Orthorhombic RhNiAl4 from first principles

RhNiAl4 was built from PtCuAl4 (Cmmm; itself made from Al2Cu by substitution) by replacing Pt by Rh, then replacing Cu by Ni.

PBEsol: plane-wave DFT (GPAW), gave the structure
SevenNet-0: machine-learned potential, relaxed for itself
BLYP: plane-wave DFT (VASP), relaxed for itself

Computing times, on virtual CPUs of a shared server
Method | k-points | One run
PBEsol (GPAW) | 8×8×9 | 6.4 min on 2 CPUs
BLYP (VASP) | 8×8×9 | not given
SevenNet-0 | n/a | under 1 s on 1 CPU
One run is the wall time to compute the 6-atom cell from scratch, at fixed geometry with those k-points, plus any analysis of its bands, orbitals and charges, which differs between methods.

The density of states is a broadened average over interpolated bands, and can be 20% or more from the value at the Fermi level itself. The properties listed below are for a state with no moment on Ni.

data_RhNiAl4
_symmetry_space_group_name_H-M 'Cmmm'
_symmetry_Int_Tables_number 65
_cell_length_a 5.398
_cell_length_b 8.42
_cell_length_c 4.192
_cell_angle_alpha 90
_cell_angle_beta 90
_cell_angle_gamma 90
loop_
_atom_site_label
_atom_site_fract_x
_atom_site_fract_y
_atom_site_fract_z
Al1 0.2565 0 0.5
Al2 0.25 0.25 0
Ni1 0 0.5 0
Rh1 0 0 0

Method | Formation energy (eV/atom) | Volume per atom (Å³) | Density of states at E_F (states/eV per atom)
PBEsol | −0.532 | 15.88 | 0.41
SevenNet-0 | −0.642 | 15.97 | n/a
BLYP | −0.657 | 16.79 | 0.45

It has no band gap in PBEsol, and the states at the Fermi level are mainly Ni d and Rh d.

At 0 K, SevenNet-0 finds a vibration that is very soft or unstable.